Crystal record: TaHfC2 (P-6m2)

This crystal was derived from TaNbC2 (P-6m2; itself made from NbN by substitution) by replacing Nb by Hf.

We optimised the atoms and lattice with plane-wave PBE in GPAW, keeping the symmetry. For comparison we relaxed it with the machine-learned potential PET-OMAD-S.

Computing times, on virtual CPUs of a shared server
Method | k-points | One run
PBE (GPAW) | 13×13×7 | 69 s on 2 CPUs
LAK (VASP) | 13×13×7 | not given
PET-OMAD-S | n/a | under 1 s on 1 CPU
One run is the wall time to compute the 4-atom cell from scratch, at fixed geometry with those k-points, plus any analysis of its bands, orbitals and charges, which differs between methods.

The density of states is a broadened average over interpolated bands, and can be 20% or more from the value at the Fermi level itself. The formation energy's elemental references include diamond-cubic C. The Fermi velocity is from interpolated bands, which at times puts it 10 to 20% too low.

Property | Method and value
Formation energy (eV/atom) | PBE gives −0.675, PET-OMAD-S gives −0.729
Volume per atom (Å³) | PBE gives 11.84, PET-OMAD-S gives 11.50
Bulk modulus (GPa) | PET-OMAD-S gives 264
Density of states at E_F (states/eV per atom) | PBE gives 0.54
Mean Fermi velocity (10⁵ m/s) | PBE gives 4.1

It has no band gap in PBE, and the states at the Fermi level are mainly Ta d and C p.

A sample of this composition has been made, with a cell that fits Fm-3m (Deadmore, 1966).

At 0 K, PET-OMAD-S finds no imaginary vibration in a supercell of 32 atoms.

data_TaHfC2
_symmetry_space_group_name_H-M 'P-6m2'
_symmetry_Int_Tables_number 187
_cell_length_a 3.202
_cell_length_b 3.202
_cell_length_c 5.336
_cell_angle_alpha 90
_cell_angle_beta 90
_cell_angle_gamma 120
loop_
_atom_site_label
_atom_site_fract_x
_atom_site_fract_y
_atom_site_fract_z
C1 0 0 0.2608
Hf1 0.6667 0.3333 0
Ta1 0.3333 0.6667 0.5